Computed properties of Sr4Zn2SbAsBi2 (Cm)

Sr4Zn2SbAsBi2 was derived from Sr2ZnAsBi (Cmc21) by replacing 50% of the As by Sb in an ordered pattern.

Method
r2SCAN: meta-GGA DFT (our DFT code), gave the structure
HSE06: hybrid DFT (VASP), at the r2SCAN geometry
PBEsol: plane-wave DFT (our DFT code), relaxed for itself

Computing times, on virtual CPUs of a shared AMD EPYC server
Method | k-points | One run
r2SCAN (our DFT code) | 6×4×6 | 2.8 min on 1 CPU
PBEsol (our DFT code) | 6×4×6 | 97 s on 1 CPU
r2SCAN+D3(BJ) (VASP) | 6×4×6 | not given
PBE0 (our DFT code) | 4×2×4 | 2.1 min on 2 CPUs
HSE06 (VASP) | 4×2×4 | not given
One run is the wall time to compute the 10-atom cell from scratch, at fixed geometry with those k-points, plus any analysis of its bands, orbitals and charges, which differs between methods. Semilocal runs correct the energies, forces and stresses of PBE0 (our DFT code) for a coarse k-mesh, and a single run's time leaves them out.

Spin-orbit coupling is left out of the properties listed below, though the crystal holds Bi and Sb.

Properties
Property | r2SCAN | HSE06 | PBEsol
Band gap (eV) | 0.37 | 0.59 | 0.07
Formation energy (eV/atom) | −0.962 | n/a | −0.787
Volume per atom (Å³) | 32.48 | n/a | 31.17
Bulk modulus (GPa) | n/a | n/a | 33

In r2SCAN the gap is indirect; the valence edge is mainly Bi p and Sb p; the conduction edge is mainly Sr d and Zn p. PBE0 typically makes a semiconductor's gap 0.5 eV too wide. The hybrid PBE0 in our DFT code disagrees on the band gap, giving 1.23 eV.

Stability
At 0 K, r2SCAN finds no imaginary vibration at the zone centre.

Structure
{"space_group": "Cm (No. 8)", "abc_angstrom": [18.928, 4.557, 7.531], "angles": [90, 90.14, 90], "sites": [["Zn", "2a", 0.6285, 0, 0.3963], ["Zn", "2a", 0.3742, 0, 0.9092], ["Sb", "2a", 0.5714, 0, 0.7119], ["As", "2a", 0.4255, 0, 0.2066], ["Sr", "2a", 0.9862, 0, 0.4733], ["Sr", "2a", 0.0075, 0, 0.9877], ["Sr", "2a", 0.8058, 0, 0.2229], ["Sr", "2a", 0.1986, 0, 0.7259], ["Bi", "2a", 0.8361, 0, 0.7323], ["Bi", "2a", 0.1662, 0, 0.2238]]}